AgBiPCl (R3m)

The starting structure is that of AgBiS2 (R-3m), with S replaced by equal parts of P and Cl in one ordered arrangement.

The geometry is from r2SCAN+D3(BJ) (VASP, 450 eV cutoff) under symmetry constraints. Single-point runs followed with the hybrid HSE06@PBE (GPAW). Values from rev-vdW-DF2 (VASP) follow a separate relaxation.

Computing times, on virtual CPUs of a shared Intel Xeon server
Method | k-points | One run
r2SCAN+D3(BJ) (VASP) | 8×8×8 | not given
r2SCAN+D3(BJ) (GPAW) | 8×8×8 | 5.1 min on 4 CPUs
rev-vdW-DF2 (VASP) | 8×8×8 | not given
r2SCAN+D4 (VASP) | 8×8×8 | not given
HSE06@PBE (GPAW) | 5×5×5 | 11 min on 2 CPUs
One run is the wall time to compute the 4-atom cell from scratch, at fixed geometry with those k-points, plus any analysis of its bands, orbitals and charges, which differs between methods.

Spin-orbit coupling is left out of the properties listed below, though the crystal holds Bi. The formation energy's elemental references include orthorhombic P.

The crystal is trigonal (R3m). Its primitive cell in POSCAR format:
AgBiPCl
1.0
1.9532 3.3831 0
-1.9532 3.3831 0
0 -2.2554 7.0673
P Cl Ag Bi
1 1 1 1
Direct
0.7531 0.7531 0.2594
0.2348 0.2348 0.7043
0.4966 0.4966 0.4898
0.0155 0.0155 0.0465

Ag has 3 Cl at 2.72 and 3 P at 2.78 Å; Bi has 3 P at 2.71 Å.

At 0 K, local-orbital PBEsol+D3 in the program SIESTA finds no imaginary vibration at the zone centre.

Band gap (eV): r2SCAN+D3(BJ) gives 0.80, HSE06@PBE gives 1.05, rev-vdW-DF2 gives 0.54
Formation energy (eV/atom): r2SCAN+D3(BJ) gives −0.290, rev-vdW-DF2 gives −0.254
Volume per atom (Å³): r2SCAN+D3(BJ) gives 23.35, rev-vdW-DF2 gives 23.54
Harmonic-mean electron mass (m_e): rev-vdW-DF2 gives 0.274
Harmonic-mean hole mass (m_e): r2SCAN+D3(BJ) gives 0.52, rev-vdW-DF2 gives 0.48

In r2SCAN+D3(BJ) the gap is indirect.